Computed properties of Sn4Si5Ge (Imm2)

Sn4Si5Ge was derived from Sn2Si3 (Imm2; itself made from Si by substitution) by replacing 16.7% of the Si by Ge in an ordered pattern.

Method
Structure relaxed by r2SCAN in a DFT program. Relaxed separately: the hybrid HSE06 and PBEsol.

Computing times, on virtual CPUs of a shared AMD EPYC server
Method | k-points | One run
r2SCAN | 8×8×8 | 3 min on 1 CPU
PBEsol | 8×8×8 | 2 min on 1 CPU
r2SCAN+rVV10 | 8×8×8 | 71 s on 2 CPUs
HSE06 | 8×8×8 | 84 s on 16 CPUs
One run is the wall time to compute the 10-atom cell from scratch, at fixed geometry with those k-points, plus any analysis of its bands, orbitals and charges, which differs between methods.

Structure
The crystal is orthorhombic (Imm2). Its primitive cell in POSCAR format:
Sn4Si5Ge
1.0
0 -4.1578 0
-4.1816 0 0
2.0908 -2.0789 -14.8789
Ge Si Sn
1 5 4
Direct
0.9002 0.0998 0.1995
0.2528 0.2472 0.4944
0.2951 0.7049 0.4097
0.7101 0.2899 0.5798
0.0475 0.4525 0.9051
0.4444 0.0556 0.1113
0.8469 0.6531 0.3062
0.6591 0.8409 0.6818
0.0981 0.9019 0.8038
0.4958 0.5042 0.0083

Properties
Property | r2SCAN | HSE06 | PBEsol
Band gap (eV) | 0.02 | 0.32 | 0.00
Formation energy (eV/atom) | 0.144 | 0.145 | 0.131
Volume per atom (Å³) | 25.87 | 25.78 | 25.63
Bulk modulus (GPa) | n/a | n/a | 64

The r2SCAN gap is so narrow that the bands may be crossed or inverted.

Stability
At 0 K, r2SCAN finds no imaginary vibration at the zone centre. In r2SCAN it is unstable against its elements.